Relaxed structures from a DFT study of Ir on Y's site in Y2O3 (Ia-3)

They can include metastable forms and reference structures, such as a clean host or a free molecule. Learned potentials proposed many of the starting structures, and made any amorphous part.

A periodic cell (IrO48Y31, charge -4), relaxed in r2SCAN:
80
Lattice="0 0 -10.6087 0 10.6087 0 10.6087 0 0" pbc="T T T"
Y 5.281 5.332 -10.587
Y 10.593 5.328 -10.605
Y 7.93 7.62 -10.567
Y 2.732 8.375 -10.434
O 4.012 1.556 -9.839
O 6.791 3.925 -9.581
O 1.467 6.672 -9.647
O 9.104 9.234 -9.575
O 4.689 8.914 -9.533
O 9.557 1.509 -9.251
O 1.024 3.829 -9.243
O 6.37 6.73 -9.193
O 1.315 9.683 -9.185
O 6.725 1.057 -9.118
O 3.897 4.308 -9.118
O 9.227 6.326 -9.12
Y 5.252 2.609 -8.328
Y 0.115 8.017 -8.242
Y 2.27 5.346 -7.963
Y 8.295 10.599 -7.962
Y 7.599 5.317 -7.942
Y 0.009 2.646 -7.616
Y 5.163 8.007 -7.628
Ir 2.553 9.391 -7.584
O 9.219 4.241 -6.777
O 3.904 6.22 -6.75
O 6.67 9.586 -6.823
O 1.318 1.214 -6.746
O 6.383 3.853 -6.699
O 0.868 6.623 -6.686
O 9.491 9.079 -6.7
O 4.45 1.721 -6.521
O 9.095 1.347 -6.364
O 1.504 3.949 -6.335
O 6.772 6.694 -6.327
O 3.96 9.141 -6.047
Y 0.182 10.496 -5.474
Y 5.302 0.062 -5.351
Y 2.668 2.283 -5.371
Y 2.546 7.611 -5.413
Y 7.938 2.975 -5.334
Y 10.587 5.245 -5.274
Y 5.282 5.308 -5.301
Y 7.923 8.309 -5.313
O 6.811 1.399 -4.251
O 3.783 3.942 -4.23
O 9.075 6.663 -4.243
O 1.488 9.181 -4.169
O 1.044 1.448 -3.923
O 9.517 3.767 -3.908
O 4.268 6.795 -3.899
O 6.361 9.139 -3.926
O 3.922 1.049 -3.778
O 6.675 4.254 -3.801
O 1.327 6.326 -3.798
O 9.255 9.551 -3.844
Y 5.283 2.657 -3.001
Y 10.595 7.966 -2.975
Y 7.651 0.007 -2.697
Y 2.995 5.349 -2.653
Y 8.274 5.3 -2.643
Y 2.297 10.593 -2.643
Y 0.014 2.628 -2.332
Y 5.282 7.992 -2.303
O 9.243 1.057 -1.512
O 1.358 4.27 -1.526
O 6.664 6.351 -1.485
O 3.929 9.598 -1.518
O 6.411 1.527 -1.426
O 4.263 3.86 -1.398
O 9.523 6.801 -1.371
O 1.033 9.111 -1.36
O 1.483 1.397 -1.055
O 9.109 3.927 -1.053
O 6.88 9.238 -1.122
O 3.796 6.709 -1.027
Y 0.006 -0.001 -0.007
Y 5.328 0.035 -0.012
Y 7.956 2.317 -0.007
Y 2.661 3.009 -0.005

A periodic cell (IrO48Y31, charge -3, atomic moments summing to 1 μB), relaxed in r2SCAN:
80
Lattice="0 0 -10.6087 0 10.6087 0 10.6087 0 0" pbc="T T T"
Y 0.003 5.327 -10.607
Y 5.285 5.324 -10.59
Y 7.945 7.617 -10.581
Y 2.733 8.36 -10.488
O 4.01 1.541 -9.835
O 6.792 3.921 -9.584
O 1.494 6.689 -9.604
O 9.116 9.229 -9.568
O 4.643 8.885 -9.508
O 9.561 1.5 -9.246
O 1.029 3.828 -9.243
O 6.388 6.734 -9.198
O 1.331 9.668 -9.15
O 6.724 1.043 -9.119
O 3.903 4.301 -9.113
O 9.246 6.331 -9.115
Y 5.256 2.6 -8.33
Y 0.085 7.994 -8.241
Y 2.273 5.316 -7.956
Y 7.61 5.302 -7.951
Y 8.297 10.601 -7.959
Y 10.605 2.652 -7.619
Y 5.254 7.984 -7.638
Ir 2.48 9.572 -7.505
O 1.304 1.201 -6.765
O 9.22 4.248 -6.775
O 3.904 6.296 -6.791
O 6.668 9.574 -6.818
O 6.377 3.856 -6.704
O 0.907 6.643 -6.674
O 9.49 9.074 -6.694
O 4.446 1.711 -6.523
O 9.09 1.349 -6.359
O 1.501 3.943 -6.334
O 6.777 6.693 -6.343
O 3.908 9.171 -6.151
Y 2.663 2.279 -5.372
Y 2.546 7.597 -5.376
Y 0.148 10.511 -5.445
Y 5.308 0.068 -5.349
Y 7.933 2.98 -5.334
Y 10.587 5.248 -5.274
Y 5.274 5.304 -5.321
Y 7.929 8.302 -5.301
O 6.802 1.394 -4.259
O 3.784 3.941 -4.248
O 9.081 6.664 -4.24
O 1.495 9.182 -4.165
O 1.041 1.448 -3.925
O 9.517 3.77 -3.908
O 4.258 6.803 -3.922
O 6.35 9.137 -3.933
O 3.921 1.037 -3.789
O 6.664 4.262 -3.812
O 1.335 6.333 -3.8
O 9.252 9.549 -3.835
Y 5.281 2.655 -3.002
Y 10.595 7.965 -2.97
Y 7.642 0.004 -2.69
Y 2.998 5.337 -2.66
Y 8.274 5.295 -2.643
Y 2.3 10.6 -2.639
Y 0.014 2.632 -2.329
Y 5.289 7.985 -2.31
O 9.245 1.048 -1.506
O 1.365 4.272 -1.526
O 6.665 6.348 -1.485
O 3.927 9.585 -1.517
O 6.404 1.518 -1.424
O 4.267 3.86 -1.4
O 9.534 6.795 -1.37
O 1.039 9.109 -1.339
O 1.48 1.395 -1.051
O 6.872 9.23 -1.116
O 9.118 3.927 -1.045
O 3.792 6.706 -1.036
Y 0.002 0.011 -0.007
Y 5.325 0.018 0
Y 7.954 2.312 -0.007
Y 2.667 3.003 -0.007

A periodic cell (IrO48Y31, charge -1, atomic moments summing to 1 μB), relaxed in r2SCAN:
80
Lattice="0 0 -10.6087 0 10.6087 0 10.6087 0 0" pbc="T T T"
Y 0.045 0.074 -10.598
Y 2.601 2.978 -10.568
Y 5.28 5.326 -10.597
Y 10.606 5.354 -10.604
Y 7.952 7.621 -10.583
Y 2.71 8.358 -10.579
Y 5.347 10.531 -10.576
O 3.879 1.336 -9.693
O 6.779 3.923 -9.582
O 1.503 6.767 -9.552
O 9.159 9.255 -9.567
O 4.459 8.894 -9.4
O 9.54 1.529 -9.242
O 0.989 3.891 -9.231
O 6.395 6.743 -9.213
O 6.701 1.042 -9.115
O 3.897 4.252 -9.122
O 9.261 6.393 -9.077
O 1.446 9.782 -9.093
Y 5.293 2.644 -8.346
Y 0.043 8.023 -8.291
Ir 2.639 0.652 -8.202
Y 8.315 0.008 -7.958
Y 2.281 5.315 -7.954
Y 7.618 5.298 -7.962
Y 0.043 2.612 -7.643
Y 5.261 7.976 -7.599
O 4.055 1.558 -6.845
O 9.237 4.237 -6.812
O 3.905 6.284 -6.798
O 6.702 9.579 -6.829
O 1.333 0.906 -6.717
O 6.333 3.763 -6.695
O 1.026 6.8 -6.683
O 9.555 9.103 -6.672
O 9.126 1.371 -6.345
O 1.47 3.909 -6.349
O 6.794 6.654 -6.337
O 3.992 9.041 -6.113
Y 5.252 10.591 -5.389
Y 2.616 2.3 -5.302
Y 7.959 2.987 -5.314
Y 5.288 5.28 -5.314
Y 10.587 5.309 -5.317
Y 2.664 7.591 -5.285
Y 7.926 8.294 -5.31
Y 10.576 10.569 -5.261
O 6.781 1.385 -4.286
O 3.792 3.9 -4.262
O 9.101 6.683 -4.257
O 1.47 9.206 -4.233
O 3.912 1.047 -3.868
O 1.01 1.493 -3.93
O 9.552 3.822 -3.929
O 4.268 6.738 -3.903
O 6.333 9.138 -3.947
O 6.672 4.251 -3.809
O 1.355 6.316 -3.784
O 9.209 9.539 -3.794
Y 5.289 2.633 -2.996
Y 10.607 7.952 -2.972
Y 7.594 0.01 -2.673
Y 8.279 5.311 -2.65
Y 2.31 10.605 -2.667
Y 2.995 5.286 -2.632
Y 10.597 2.676 -2.314
Y 5.298 7.956 -2.329
O 9.226 1.073 -1.512
O 1.364 4.271 -1.465
O 6.667 6.35 -1.488
O 3.94 9.584 -1.533
O 6.347 1.48 -1.389
O 4.249 3.798 -1.365
O 9.539 6.814 -1.369
O 1.041 9.143 -1.356
O 1.493 1.408 -1.103
O 6.836 9.215 -1.078
O 9.108 3.955 -1.035
O 3.787 6.693 -1.049
Y 7.94 2.316 -0.019

A periodic cell (IrO48Y31, charge +1, atomic moments summing to 1 μB), relaxed in r2SCAN:
80
Lattice="0 0 -10.6087 0 10.6087 0 10.6087 0 0" pbc="T T T"
Y 0.036 0.048 -10.592
Y 5.305 0.02 -10.605
Y 7.963 7.633 -10.6
Y 2.672 8.333 -10.587
O 6.786 3.933 -9.562
O 1.497 6.717 -9.557
O 9.186 9.248 -9.561
O 3.604 1.299 -9.458
O 9.559 1.502 -9.23
O 1.026 3.837 -9.239
O 6.312 6.834 -9.232
O 6.663 1.058 -9.121
O 3.918 4.234 -9.119
O 9.225 6.376 -9.099
O 4.244 9.265 -9.133
O 1.548 9.647 -9.014
Y 5.292 2.645 -8.297
Y 0.031 7.967 -8.283
Ir 3.04 0 -7.959
Y 8.307 0 -7.959
Y 2.307 5.305 -7.959
Y 7.611 5.304 -7.959
Y 0.031 2.642 -7.635
Y 5.291 7.964 -7.621
O 1.548 0.964 -6.905
O 4.245 1.343 -6.785
O 9.225 4.233 -6.818
O 3.918 6.375 -6.799
O 6.663 9.551 -6.797
O 6.312 3.776 -6.685
O 1.026 6.772 -6.679
O 9.559 9.107 -6.688
O 3.601 9.311 -6.46
O 9.187 1.36 -6.356
O 1.497 3.893 -6.361
O 6.787 6.676 -6.356
Y 2.672 2.276 -5.33
Y 7.963 2.975 -5.318
Y 5.299 5.308 -5.305
Y 10.599 5.282 -5.306
Y 2.61 7.602 -5.31
Y 7.96 8.287 -5.305
Y 0.037 10.561 -5.326
Y 5.306 10.589 -5.313
O 6.783 1.356 -4.289
O 3.81 3.914 -4.276
O 9.12 6.678 -4.258
O 1.497 9.214 -4.227
O 1.057 1.488 -3.982
O 9.55 3.8 -3.938
O 4.246 6.811 -3.934
O 6.344 9.109 -3.929
O 3.933 1.033 -3.843
O 6.681 4.251 -3.824
O 1.37 6.341 -3.818
O 9.246 9.57 -3.828
Y 5.301 2.653 -3.007
Y 10.606 7.953 -2.977
Y 2.316 0.001 -2.655
Y 7.62 0 -2.654
Y 2.992 5.304 -2.655
Y 8.291 5.305 -2.655
Y 10.607 2.656 -2.333
Y 5.302 7.956 -2.302
O 9.246 1.039 -1.482
O 1.37 4.268 -1.49
O 6.681 6.357 -1.485
O 3.933 9.576 -1.467
O 6.344 1.501 -1.38
O 4.246 3.799 -1.374
O 9.55 6.809 -1.371
O 1.057 9.121 -1.327
O 1.497 1.395 -1.082
O 9.12 3.93 -1.052
O 3.81 6.695 -1.033
O 6.783 9.253 -1.021
Y 7.961 2.322 -0.004
Y 2.611 3.007 0.001
Y 5.299 5.301 -0.004
Y 10.598 5.326 -0.003

A periodic cell (IrO48Y31, charge +3, atomic moments summing to 2.8 μB), relaxed in r2SCAN:
80
Lattice="0 0 -10.6087 0 10.6087 0 10.6087 0 0" pbc="T T T"
Y 7.972 7.634 -10.604
O 6.784 3.938 -9.555
O 9.21 9.248 -9.555
O 1.493 6.752 -9.543
O 3.47 1.275 -9.378
O 9.554 1.502 -9.237
O 1.017 3.863 -9.246
O 6.3 6.85 -9.235
O 6.648 1.065 -9.126
O 3.916 4.209 -9.122
O 9.216 6.376 -9.094
O 4.234 9.373 -9.063
O 1.617 9.696 -8.939
Y 5.33 2.686 -8.304
Y 10.602 7.929 -8.263
Ir 3.054 0.001 -7.959
Y 8.309 0 -7.959
Y 2.306 5.304 -7.959
Y 7.615 5.304 -7.958
Y 10.603 2.68 -7.655
Y 5.33 7.923 -7.614
O 1.617 0.915 -6.98
O 4.235 1.235 -6.854
O 9.217 4.233 -6.824
O 3.915 6.4 -6.796
O 6.648 9.544 -6.792
O 6.3 3.759 -6.682
O 1.017 6.746 -6.673
O 9.554 9.107 -6.68
O 3.466 9.333 -6.542
O 9.211 1.361 -6.363
O 1.494 3.857 -6.375
O 6.784 6.671 -6.362
Y 2.675 2.29 -5.308
Y 7.972 2.975 -5.314
Y 5.297 5.307 -5.297
Y 10.594 5.27 -5.296
Y 2.579 7.568 -5.286
Y 7.97 8.269 -5.302
Y 0.005 10.544 -5.291
Y 5.373 10.59 -5.26
O 6.795 1.346 -4.293
O 3.802 3.903 -4.284
O 9.126 6.674 -4.255
O 1.51 9.214 -4.226
O 1.074 1.492 -4.003
O 3.948 1.03 -3.864
O 9.545 3.793 -3.938
O 4.243 6.807 -3.932
O 6.354 9.109 -3.923
O 6.676 4.246 -3.828
O 1.368 6.332 -3.816
O 9.256 9.566 -3.822
Y 5.304 2.666 -3.001
Y 0.001 7.94 -2.966
Y 2.332 0 -2.655
Y 7.644 -0.001 -2.654
Y 2.994 5.304 -2.655
Y 8.284 5.305 -2.655
Y 0.001 2.67 -2.344
Y 5.304 7.943 -2.308
O 9.256 1.043 -1.488
O 1.369 4.277 -1.492
O 6.675 6.362 -1.481
O 6.354 1.5 -1.386
O 4.244 3.802 -1.377
O 9.545 6.816 -1.371
O 3.948 9.579 -1.445
O 1.075 9.117 -1.306
O 1.51 1.395 -1.084
O 9.126 3.935 -1.055
O 3.801 6.706 -1.025
O 6.795 9.263 -1.016
Y 5.372 0.019 -0.049
Y 0.005 0.065 -0.018
Y 7.97 2.34 -0.008
Y 2.579 3.041 -0.024
Y 5.297 5.303 -0.012
Y 10.593 5.339 -0.013
Y 2.675 8.319 0

A periodic cell (IrO48Y31, charge -2), relaxed in r2SCAN:
80
Lattice="0 0 -10.6087 0 10.6087 0 10.6087 0 0" pbc="T T T"
Y 7.943 7.611 -10.6
Y 5.321 10.59 -10.607
Y 2.579 2.93 -10.491
Ir 0.426 0.856 -9.91
O 6.791 3.92 -9.581
O 1.496 6.771 -9.556
O 3.916 1.4 -9.543
O 8.877 9.115 -9.366
O 1.419 9.705 -9.344
O 9.428 1.677 -9.182
O 1.027 3.98 -9.161
O 6.322 6.768 -9.233
O 4.275 9.139 -9.214
O 6.693 1.051 -9.132
O 3.912 4.259 -9.083
O 9.248 6.338 -9.113
Y 10.573 8.074 -8.399
Y 5.331 2.656 -8.299
Y 8.279 0.009 -7.959
Y 2.95 0.078 -8.024
Y 7.63 5.29 -7.968
Y 2.295 5.372 -7.953
Y 0.103 2.644 -7.594
Y 5.304 7.971 -7.623
O 9.235 4.263 -6.783
O 3.944 6.359 -6.789
O 6.682 9.576 -6.796
O 1.42 1.026 -6.664
O 4.264 1.513 -6.679
O 6.372 3.812 -6.67
O 1.018 6.839 -6.71
O 9.6 9.141 -6.662
O 6.802 6.677 -6.361
O 3.789 9.233 -6.376
O 9.15 1.399 -6.332
O 1.534 3.94 -6.323
Y 10.594 0.01 -5.262
Y 2.659 2.288 -5.255
Y 7.987 2.99 -5.283
Y 5.314 5.301 -5.299
Y 10.607 5.303 -5.324
Y 2.638 7.61 -5.321
Y 7.968 8.296 -5.325
Y 5.274 10.595 -5.321
O 6.768 1.367 -4.299
O 9.087 6.645 -4.296
O 1.462 9.211 -4.348
O 3.821 3.925 -4.244
O 6.325 9.073 -3.97
O 9.612 3.798 -3.9
O 4.251 6.779 -3.928
O 3.925 1.012 -3.814
O 1.071 1.469 -3.848
O 6.69 4.245 -3.8
O 1.377 6.299 -3.835
O 9.202 9.538 -3.812
Y 5.28 2.632 -2.995
Y -0.001 7.932 -3.02
Y 7.591 10.598 -2.672
Y 2.986 5.283 -2.624
Y 8.319 5.288 -2.645
Y 2.309 10.494 -2.631
Y 5.325 7.921 -2.32
Y 0.005 2.583 -2.248
O 9.039 1.251 -1.731
O 1.302 8.805 -1.603
O 6.674 6.301 -1.502
O 4.018 9.548 -1.519
O 6.269 1.468 -1.391
O 4.241 3.776 -1.364
O 1.395 4.21 -1.43
O 9.544 6.805 -1.394
O 6.808 9.203 -1.069
O 1.683 1.151 -0.958
O 9.121 3.977 -1.005
O 3.833 6.65 -1.045
Y 7.925 2.298 -0.092
Y 2.667 8.317 -0.055
Y 0.01 5.349 0.001
Y 5.283 5.268 -0.003

A periodic cell (IrO96Y63), relaxed in r2SCAN:
160
Lattice="-10.6087 -10.6087 0 -10.6087 0 -10.6087 0 -10.6087 -10.6087" pbc="T T T"
O -12.023 -11.937 -20.258
O -14.858 -14.403 -19.848
O -17.297 -16.959 -19.724
Y -13.6 -15.9 -18.57
Y -12.871 -10.626 -18.601
Y -15.912 -13.257 -18.223
Y -10.587 -7.978 -18.247
O -17.293 -14.864 -17.402
O -14.524 -11.65 -17.421
O -9.227 -9.565 -17.393
O -16.959 -19.723 -17.297
O -14.865 -17.402 -17.293
O -11.646 -12.106 -17.316
O -19.724 -17.297 -16.96
O -14.422 -14.533 -16.959
O -12.098 -9.232 -16.992
Y -13.258 -18.222 -15.912
Y -15.914 -15.914 -15.914
Y -18.57 -13.6 -15.9
Y -13.26 -12.914 -15.925
Y -10.61 -10.609 -15.917
Y -7.952 -8.3 -15.909
O -14.403 -19.848 -14.858
O -17.402 -17.293 -14.865
O -12.107 -14.538 -14.872
O -9.119 -11.987 -14.87
O -14.417 -9.232 -14.873
O -11.65 -17.42 -14.524
O -16.959 -14.422 -14.533
O -14.872 -12.106 -14.538
O -9.567 -9.118 -14.534
O -11.652 -6.802 -14.54
O -14.533 -16.959 -14.422
O -19.848 -14.858 -14.403
O -9.232 -14.873 -14.417
O -11.991 -11.652 -14.429
O -6.678 -9.565 -14.416
Y -15.9 -18.569 -13.6
Y -10.612 -13.262 -13.61
Y -18.222 -15.912 -13.258
Y -12.914 -15.924 -13.26
Y -13.61 -10.612 -13.263
Y -8.303 -10.609 -13.26
Y -12.918 -5.308 -13.266
Y -2.97 -10.63 -13.239
Y -10.626 -18.601 -12.872
Y -15.925 -13.26 -12.914
Y -5.308 -13.265 -12.918
Y -10.608 -7.957 -12.915
O -9.233 -16.991 -12.099
O -14.538 -14.871 -12.107
O -6.684 -11.651 -12.1
O -17.316 -11.646 -12.106
O -11.988 -9.569 -12.104
O -9.231 -6.348 -12.099
O -11.937 -20.258 -12.023
O -11.652 -14.429 -11.991
O -9.569 -12.104 -11.988
O -14.87 -9.119 -11.987
O -4.226 -9.119 -11.985
O -6.345 -6.8 -11.985
O -11.653 -3.825 -11.991
O -20.258 -12.023 -11.937
O -17.421 -14.523 -11.65
O -6.802 -14.54 -11.652
O -14.429 -11.99 -11.652
O -3.825 -11.991 -11.652
O -12.1 -6.684 -11.651
O -12.106 -17.315 -11.646
O -9.114 -9.229 -11.649
Y -7.979 -18.247 -10.588
Y -10.61 -15.917 -10.61
Y -13.262 -13.609 -10.612
Y -18.601 -12.871 -10.626
Y -7.958 -12.915 -10.608
Y -15.917 -10.609 -10.61
Y -10.609 -10.608 -10.609
Y -5.301 -10.608 -10.608
Y -13.26 -8.302 -10.61
Y -2.617 -8.346 -10.592
Y -7.955 -7.608 -10.606
Y -10.608 -5.3 -10.608
Y -5.304 -5.304 -10.609
Y -13.239 -2.97 -10.63
O -9.118 -14.533 -9.567
O -12.104 -11.988 -9.569
O -17.393 -9.226 -9.566
O -6.788 -9.227 -9.566
O -14.416 -6.677 -9.566
O -3.797 -6.694 -9.567
O -9.111 -3.902 -9.571
O -0.959 -9.194 -9.281
O -9.565 -17.392 -9.227
O -14.873 -14.417 -9.232
O -16.992 -12.098 -9.233
O -6.348 -12.099 -9.231
O -11.648 -9.113 -9.229
O -9.566 -6.788 -9.227
O -9.281 -0.959 -9.195
O -11.987 -14.869 -9.119
O -9.229 -11.648 -9.114
O -14.534 -9.566 -9.118
O -3.902 -9.571 -9.111
O -6.679 -6.346 -9.111
O -11.985 -4.226 -9.119
Y -10.609 -13.26 -8.302
Y -15.91 -7.952 -8.3
Y -5.293 -7.957 -8.303
Y -10.592 -2.616 -8.347
Y -8.3 -15.909 -7.952
Y -18.248 -10.587 -7.979
Y -12.915 -10.608 -7.958
Y -7.608 -10.605 -7.955
Y -8.303 -5.293 -7.957
Y -2.995 -5.305 -7.96
Y -10.606 -7.955 -7.608
Y -5.318 -2.648 -7.618
O -14.54 -11.652 -6.802
O -9.227 -9.566 -6.788
O -1.37 -6.359 -6.815
O -11.985 -6.344 -6.801
O -6.685 -4.258 -6.796
O -9.566 -14.415 -6.678
O -11.651 -12.099 -6.684
O -6.346 -9.111 -6.68
O -4.259 -6.795 -6.685
O -9.567 -3.796 -6.694
O -3.816 -3.924 -6.353
O -6.815 -1.369 -6.36
O -6.8 -11.985 -6.345
O -12.099 -9.23 -6.348
O -9.111 -6.679 -6.346
Y -13.266 -12.917 -5.309
Y -10.608 -10.608 -5.3
Y -5.305 -10.609 -5.304
Y -7.957 -8.303 -5.293
Y -2.648 -7.617 -5.318
Y -10.609 -5.304 -5.305
Y -5.304 -5.303 -5.304
Y 0 -5.304 -5.305
Y -7.96 -2.995 -5.306
Y -5.304 0 -5.305
O -6.796 -6.684 -4.259
O -1.494 -3.921 -4.258
O -9.119 -11.985 -4.226
O -9.571 -9.111 -3.902
O -6.352 -3.816 -3.925
O -4.258 -1.494 -3.921
O -11.991 -11.652 -3.825
O -6.694 -9.567 -3.797
O -3.925 -6.353 -3.816
Y -10.63 -13.239 -2.97
Y -5.306 -7.96 -2.995
Y -8.347 -10.592 -2.617
Y -7.618 -5.317 -2.648
O -3.921 -4.258 -1.494
O -6.36 -6.814 -1.37
O -9.195 -9.281 -0.959
Y -5.304 -5.304 0
Ir -0.001 0 0

A periodic cell (IrO96Y63, charge +2, atomic moments summing to 1.9 μB), relaxed in r2SCAN:
160
Lattice="-10.6087 -10.6087 0 -10.6087 0 -10.6087 0 -10.6087 -10.6087" pbc="T T T"
O -11.94 -11.875 -20.367
O -14.858 -14.402 -19.852
O -17.305 -16.962 -19.727
Y -13.602 -15.9 -18.565
Y -12.897 -10.632 -18.562
Y -15.922 -13.263 -18.224
Y -10.562 -7.954 -18.218
O -17.298 -14.866 -17.403
O -14.521 -11.647 -17.427
O -9.228 -9.577 -17.401
O -16.962 -19.727 -17.305
O -14.866 -17.403 -17.298
O -11.654 -12.105 -17.346
O -19.727 -17.305 -16.962
O -14.428 -14.532 -16.963
O -12.107 -9.233 -17.037
Y -13.263 -18.224 -15.921
Y -15.916 -15.916 -15.916
Y -18.566 -13.602 -15.9
Y -13.265 -12.925 -15.918
Y -10.608 -10.613 -15.907
Y -7.948 -8.303 -15.897
O -14.402 -19.852 -14.857
O -17.403 -17.298 -14.866
O -12.11 -14.544 -14.873
O -9.126 -11.987 -14.876
O -14.415 -9.235 -14.877
O -11.648 -17.426 -14.521
O -16.963 -14.427 -14.532
O -14.873 -12.109 -14.544
O -9.573 -9.121 -14.541
O -11.652 -6.802 -14.543
O -14.533 -16.963 -14.427
O -19.852 -14.857 -14.402
O -9.235 -14.877 -14.415
O -11.992 -11.655 -14.442
O -6.675 -9.566 -14.416
Y -15.9 -18.565 -13.602
Y -10.613 -13.264 -13.606
Y -18.224 -15.921 -13.263
Y -12.926 -15.918 -13.265
Y -3 -10.656 -13.264
Y -13.606 -10.612 -13.264
Y -8.304 -10.611 -13.258
Y -12.915 -5.32 -13.269
Y -10.631 -18.562 -12.898
Y -15.919 -13.265 -12.925
Y -5.32 -13.269 -12.915
Y -10.607 -7.959 -12.914
O -9.233 -17.036 -12.107
O -14.544 -14.872 -12.11
O -17.348 -11.654 -12.104
O -6.677 -11.645 -12.097
O -11.989 -9.567 -12.105
O -9.231 -6.343 -12.091
O -11.655 -14.442 -11.991
O -9.567 -12.105 -11.989
O -14.876 -9.126 -11.987
O -4.181 -9.11 -11.984
O -6.341 -6.803 -11.983
O -11.641 -3.817 -11.99
O -11.874 -20.368 -11.94
O -20.371 -11.938 -11.873
O -12.104 -17.347 -11.654
O -6.802 -14.542 -11.651
O -14.442 -11.991 -11.655
O -9.113 -9.229 -11.651
O -17.427 -14.52 -11.647
O -3.817 -11.99 -11.641
O -12.097 -6.677 -11.646
Y -13.264 -2.999 -10.655
Y -7.954 -18.218 -10.563
Y -10.613 -15.907 -10.608
Y -13.264 -13.606 -10.612
Y -18.562 -12.897 -10.631
Y -7.96 -12.914 -10.607
Y -15.908 -10.607 -10.613
Y -10.609 -10.609 -10.609
Y -5.31 -10.61 -10.605
Y -13.258 -8.304 -10.611
Y -2.656 -8.32 -10.587
Y -7.954 -7.612 -10.606
Y -10.605 -5.31 -10.61
Y -5.305 -5.304 -10.609
O -9.121 -14.54 -9.572
O -12.106 -11.989 -9.567
O -17.401 -9.228 -9.577
O -6.776 -9.226 -9.563
O -14.416 -6.675 -9.566
O -3.791 -6.697 -9.571
O -9.114 -3.871 -9.563
O -0.847 -9.279 -9.345
O -9.344 -0.849 -9.278
O -9.577 -17.401 -9.228
O -14.877 -14.415 -9.235
O -17.037 -12.107 -9.234
O -6.343 -12.091 -9.231
O -11.651 -9.112 -9.229
O -9.563 -6.776 -9.226
O -11.987 -14.875 -9.126
O -9.229 -11.651 -9.113
O -14.541 -9.572 -9.121
O -3.87 -9.563 -9.113
O -6.674 -6.345 -9.108
O -11.985 -4.181 -9.111
Y -10.611 -13.258 -8.304
Y -5.299 -7.953 -8.293
Y -15.898 -7.948 -8.303
Y -10.587 -2.656 -8.32
Y -18.218 -10.562 -7.954
Y -12.914 -10.607 -7.96
Y -7.612 -10.605 -7.954
Y -8.292 -5.299 -7.953
Y -2.994 -5.296 -7.955
Y -8.303 -15.898 -7.949
Y -10.606 -7.954 -7.612
Y -5.318 -2.652 -7.616
O -14.543 -11.652 -6.802
O -9.227 -9.563 -6.776
O -1.366 -6.36 -6.816
O -11.983 -6.341 -6.803
O -6.685 -4.255 -6.79
O -9.566 -14.415 -6.675
O -11.646 -12.097 -6.677
O -6.345 -9.108 -6.674
O -4.255 -6.79 -6.686
O -9.57 -3.791 -6.697
O -3.815 -3.92 -6.352
O -6.816 -1.366 -6.361
O -6.803 -11.983 -6.341
O -12.092 -9.231 -6.342
O -9.109 -6.674 -6.345
Y -13.27 -12.915 -5.32
Y -10.61 -10.605 -5.31
Y -5.305 -10.609 -5.304
Y -7.953 -8.292 -5.3
Y -2.652 -7.615 -5.318
Y -10.609 -5.304 -5.304
Y -5.302 -5.302 -5.302
Y 0 -5.304 -5.305
Y -7.955 -2.994 -5.297
Y -5.305 0 -5.304
O -6.791 -6.685 -4.255
O -1.491 -3.913 -4.256
O -9.111 -11.984 -4.181
O -9.564 -9.113 -3.871
O -6.352 -3.815 -3.92
O -4.256 -1.491 -3.913
O -11.99 -11.641 -3.817
O -6.697 -9.57 -3.791
O -3.92 -6.352 -3.815
Y -10.656 -13.264 -3
Y -5.297 -7.955 -2.994
Y -8.321 -10.586 -2.656
Y -7.615 -5.317 -2.652
O -3.913 -4.256 -1.491
O -6.36 -6.816 -1.366
O -9.278 -9.343 -0.85
Y -5.305 -5.304 0
Ir 0 0 0
